Relaxed structures: Tl2Te5

Biaxial strain was applied to Tl2Te5 in the (110) plane. Positive strain is tensile. The atoms and the rest of the lattice relaxed, so that the only stress is the imposed one.

Tl2Te5 (I4/m), relaxed in PBEsol (GPAW):
{"group": "I4/m", "cell": {"a": 7.953, "c": 7.383}, "sites": [["Te", "2a", 0, 0, 0], ["Te", "8h", 0.1857, 0.2898, 0.5], ["Tl", "4d", 0, 0.5, 0.25]]}

Tl2Te5 (I4/m), -1.6% biaxial strain in the (110) plane, relaxed in PBEsol (GPAW):
{"group": "C2/m", "cell": {"a": 11.067, "b": 7.265, "c": 7.884, "beta": 134.09}, "sites": [["Te", "2a", 0, 0, 0], ["Te", "4i", 0.183, 0.5, 0.8986], ["Te", "4i", 0.2125, 0, 0.5227], ["Tl", "4h", 0, 0.2518, 0.5]]}

Tl2Te5 (I4/m), -0.8% biaxial strain in the (110) plane, relaxed in PBEsol (GPAW):
{"group": "C2/m", "cell": {"a": 11.157, "b": 7.324, "c": 7.919, "beta": 134.56}, "sites": [["Te", "2a", 0, 0, 0], ["Te", "4i", 0.1844, 0.5, 0.8972], ["Te", "4i", 0.2114, 0, 0.5237], ["Tl", "4h", 0, 0.2509, 0.5]]}

Tl2Te5 (I4/m), +0.8% biaxial strain in the (110) plane, relaxed in PBEsol (GPAW):
{"group": "C2/m", "cell": {"a": 11.209, "b": 7.442, "c": 7.958, "beta": 134.58}, "sites": [["Te", "2a", 0, 0, 0], ["Te", "4i", 0.1837, 0.5, 0.8925], ["Te", "4i", 0.2075, 0, 0.5204], ["Tl", "4h", 0, 0.2508, 0.5]]}

Tl2Te5 (I4/m), +1.6% biaxial strain in the (110) plane, relaxed in PBEsol (GPAW):
{"group": "C2/m", "cell": {"a": 11.174, "b": 7.501, "c": 7.967, "beta": 134.18}, "sites": [["Te", "2a", 0, 0, 0], ["Te", "4i", 0.1816, 0.5, 0.889], ["Te", "4i", 0.205, 0, 0.5165], ["Tl", "4h", 0, 0.2515, 0.5]]}

Tl2Te5 (I4/m), +1.6% biaxial strain in the (110) plane, relaxed in PBE (VASP):
{"group": "C2/m", "cell": {"a": 11.692, "b": 7.76, "c": 8.354, "beta": 134.36}, "sites": [["Te", "2a", 0, 0, 0], ["Te", "4i", 0.1851, 0.5, 0.8745], ["Te", "4i", 0.1881, 0, 0.496], ["Tl", "4h", 0, 0.2508, 0.5]]}

Tl2Te5 (I4/m), +1.6% biaxial strain in the (110) plane, other dimensions held, relaxed in PBEsol (GPAW):
{"group": "C2/m", "cell": {"a": 11.247, "b": 7.501, "c": 8.017, "beta": 134.55}, "sites": [["Te", "2a", 0, 0, 0], ["Te", "4i", 0.1881, 0.5, 0.4842], ["Te", "4i", 0.2054, 0, 0.8882], ["Tl", "4h", 0, 0.2491, 0.5]]}
